BeCd4S5 (I-4)

The starting structure is a calculated one, made by putting other elements into a structure from the Materials Project or the Crystallography Open Database and relaxing it with the learned potential PET-OMat.

The geometry is from r2SCAN (500 eV cutoff) under symmetry constraints. Single-point runs followed with the hybrid HSE06. Values from PBEsol follow a separate relaxation.

Computing times, on virtual CPUs of a shared AMD EPYC server
Method | k-points | One run
r2SCAN | 5×5×5 | 58 s on 1 CPU
PBEsol | 5×5×5 | 38 s on 1 CPU
r2SCAN+D4 | 5×5×5 | 32 s on 1 CPU
HSE06 | 3×3×3 | 54 s on 1 CPU
HISS+SOC | 3×3×3 | 1.9 min on 4 CPUs
One run is the wall time to compute the 10-atom cell from scratch, at fixed geometry with those k-points, plus any analysis of its bands, orbitals and charges, which differs between methods.

The formation energy's elemental references include the S8 molecule.

The crystal is tetragonal (I-4). Its primitive cell in JSON:
{"lattice_angstrom": [[-4.4607, 4.4607, 2.8454], [4.4607, -4.4607, 2.8454], [4.4607, 4.4607, -2.8454]], "species": ["Be", "S", "S", "S", "S", "S", "Cd", "Cd", "Cd", "Cd"], "fractional": [[0.0, 0.0, 0.0], [0.75, 0.25, 0.5], [0.2975, 0.0356, 0.9054], [0.6079, 0.7025, 0.7381], [0.1302, 0.3921, 0.0946], [0.9644, 0.8698, 0.2619], [0.6046, 0.7903, 0.3946], [0.7901, 0.3954, 0.1857], [0.3956, 0.2099, 0.6054], [0.2097, 0.6044, 0.8143]]}

Method | Band gap (eV) | Formation energy (eV/atom) | Volume per atom (Å³) | Mean static permittivity
r2SCAN | 2.04 | −0.886 | 22.65 | 9.1
HSE06 | 2.60 | n/a | n/a | n/a
PBEsol | 1.52 | −0.718 | 22.06 | 9.7

In r2SCAN the gap is direct; the valence edge is mainly S p; the conduction edge is mainly Cd s and S s.

At 0 K, r2SCAN finds no imaginary vibration at the zone centre.